Computed properties of Al6AsNSb4 (P3m1)

Al6AsNSb4 was built from Ga3AsSb2 (P3m1; itself made from GaSb by substitution) by replacing Ga by Al, then replacing 50% of the As by N in an ordered pattern. Its cell repeats the parent's along one axis only, so it is a superlattice, whose gap and energy can be far from those of a well-mixed alloy.

The geometry is from PBE (VASP, 520 eV cutoff) under symmetry constraints. Values from the machine-learned potential PET-OMAD-S follow a separate relaxation.

Computing times, on virtual CPUs of a shared server
Method | k-points | One run
PBE (VASP) | 8×8×2 | 3.5 min on 1 CPU
LAK (VASP) | 8×8×2 | 19 min on 2 CPUs
HSE06 (VASP) | 5×5×1 | 13 min on 2 CPUs
PET-OMAD-S | n/a | under 1 s on 1 CPU
One run is the wall time to compute the 12-atom cell from scratch, at fixed geometry with those k-points, plus any analysis of its bands, orbitals and charges, which differs between methods.

A machine-learned potential finds that this structure, once disturbed, distorts and gains at least 151 meV per atom. The density of states is a broadened average over interpolated bands, and can be 20% or more from the value at the Fermi level itself.

data_Al6AsNSb4
_symmetry_space_group_name_H-M 'P3m1'
_symmetry_Int_Tables_number 156
_cell_length_a 4.165
_cell_length_b 4.165
_cell_length_c 20.52
_cell_angle_alpha 90
_cell_angle_beta 90
_cell_angle_gamma 120
loop_
_atom_site_label
_atom_site_fract_x
_atom_site_fract_y
_atom_site_fract_z
Al1 0 0 0.9963
Al2 0 0 0.4751
Al3 0.6667 0.3333 0.3645
Al4 0.6667 0.3333 0.8373
Al5 0.3333 0.6667 0.1784
Al6 0.3333 0.6667 0.656
N1 0.6667 0.3333 0.4554
As1 0.6667 0.3333 0.9584
Sb1 0.3333 0.6667 0.3084
Sb2 0.3333 0.6667 0.7867
Sb3 0 0 0.1274
Sb4 0 0 0.6061

At 0 K, PET-OMAD-S finds it unstable, with imaginary vibration at the zone centre (down to 142i cm⁻¹).

Method | Formation energy (eV/atom) | Volume per atom (Å³) | Density of states within 0.4 eV of E_F (states/eV per atom)
PBE | −0.093 | 25.69 | 0.12
PET-OMAD-S | −0.081 | 24.61 | n/a

It has no band gap in PBE.